Relaxed structures: Co2Ni2Cu

Films of Co2Ni2Cu with (10-10) faces were cut to different thicknesses. Each has the bulk's composition, and bare surfaces. Indices refer to the conventional cell of the ordered crystal (P-3m1). The in-plane lattice was held at the bulk's, and all atoms relaxed.

The (10-10) surface of Co2Ni2Cu (P-3m1), 4.3 Å film, spin-polarized, relaxed in PBEsol:
10
Lattice="2.4638 0 0 0 10.0294 0 0 0 16.5584" pbc="T T F"
Co 0 4.072 6.672
Ni 0 8.009 6.69
Cu 1.232 0.02 7.191
Ni 0 2.06 7.818
Co 0 6.001 7.853
Co 1.232 4.028 8.705
Ni 1.232 7.97 8.74
Cu 0 10.01 9.367
Ni 1.232 2.02 9.868
Co 1.232 5.957 9.886

The (10-10) surface of Co2Ni2Cu (P-3m1), 6.4 Å film, spin-polarized, relaxed in PBEsol:
15
Lattice="2.4638 0 0 0 10.0294 0 0 0 18.6934" pbc="T T F"
Co 0 4.065 6.648
Ni 0 7.999 6.649
Cu 1.232 0.027 7.18
Ni 0 2.062 7.877
Co 0 5.998 7.869
Co 1.232 4.044 8.667
Ni 1.232 7.977 8.686
Cu 0 0 9.347
Ni 1.232 2.053 10.008
Co 1.232 5.985 10.026
Co 0 4.031 10.825
Ni 0 7.967 10.816
Cu 1.232 10.002 11.513
Ni 0 2.03 12.044
Co 0 5.964 12.045

The (10-10) surface of Co2Ni2Cu (P-3m1), 8.5 Å film, spin-polarized, relaxed in PBEsol:
20
Lattice="2.4638 0 0 0 10.0294 0 0 0 20.8285" pbc="T T F"
Co 0 4.066 6.644
Ni 0 7.992 6.642
Cu 1.232 0.024 7.166
Ni 0 2.064 7.885
Co 0 5.994 7.888
Co 1.232 4.036 8.655
Ni 1.232 7.978 8.674
Cu 0 0.011 9.333
Ni 1.232 2.056 10.038
Co 1.232 5.984 10.032
Co 0 4.045 10.797
Ni 0 7.974 10.791
Cu 1.232 10.018 11.495
Ni 0 2.051 12.154
Co 0 5.993 12.173
Co 1.232 4.036 12.94
Ni 1.232 7.965 12.944
Cu 0 10.005 13.663
Ni 1.232 2.038 14.186
Co 1.232 5.964 14.185
